CdHg2S3 (Cmc21)

CdHg2S3 was modelled from ZnS (P63mc) by replacing Zn by Cd, then replacing 66.7% of the Cd by Hg in an ordered pattern.

How was it computed?
We optimised the atoms and lattice with plane-wave r2SCAN in our DFT code, keeping the symmetry. We then ran the hybrid HSEsol (our DFT code) on the result. For comparison we relaxed it with PBE (our DFT code).

Computing times, on virtual CPUs of a shared Intel Xeon (Granite Rapids) server
Method | k-points | One run
r2SCAN (our DFT code) | 4×4×4 | 2 min on 2 CPUs
r2SCAN (VASP) | 4×4×4 | not given
PBE (our DFT code) | 4×4×4 | 3.8 min on 1 CPU
r2SCAN+D3(BJ)-ATM+SOC (our DFT code) | 4×4×4 | 10 min on 2 CPUs
HSEsol (our DFT code) | 2×3×3 | 3.6 min on 4 CPUs
One run is the wall time to compute the 12-atom cell from scratch, at fixed geometry with those k-points, plus any analysis of its bands, orbitals and charges, which differs between methods.

Spin-orbit coupling is left out of the properties listed below, though the crystal holds Hg. The formation energy's elemental references include the S8 molecule.

Where are the atoms?
The crystal is orthorhombic (Cmc21). Its primitive cell in extended XYZ format, in Å:
12
Lattice="0 0 -6.8215 0.001 -7.2433 0 -6.2744 3.6225 0" pbc="T T T"
S -4.165 2.405 -4.272
S -2.088 -1.192 -4.253
S -0.01 -4.839 -4.253
S -6.263 1.218 -0.842
S -4.186 -2.428 -0.842
S -2.109 1.218 -0.861
Cd -4.183 2.415 -6.82
Cd -2.092 1.208 -3.409
Hg -2.095 -1.203 -0.007
Hg -0.005 -4.827 -0.007
Hg -6.269 1.206 -3.418
Hg -4.178 -2.418 -3.418

What is known of its stability?
At 0 K, the machine-learned potential PET-OMat-S+D3(BJ) finds no imaginary vibration in a supercell of 24 atoms.

What does the calculation predict?
Property | r2SCAN | HSEsol | PBE
Band gap (eV) | 0.43 | 0.88 | 0.05
Formation energy (eV/atom) | −0.424 | n/a | −0.317
Volume per atom (Å³) | 25.83 | n/a | 26.61
Harmonic-mean electron mass (m_e) | 0.056 | n/a | n/a
Harmonic-mean hole mass (m_e) | 0.16 | n/a | n/a

In r2SCAN the gap is direct in this ordered cell; the valence edge is mainly S p; the conduction edge is mainly Hg s and S s.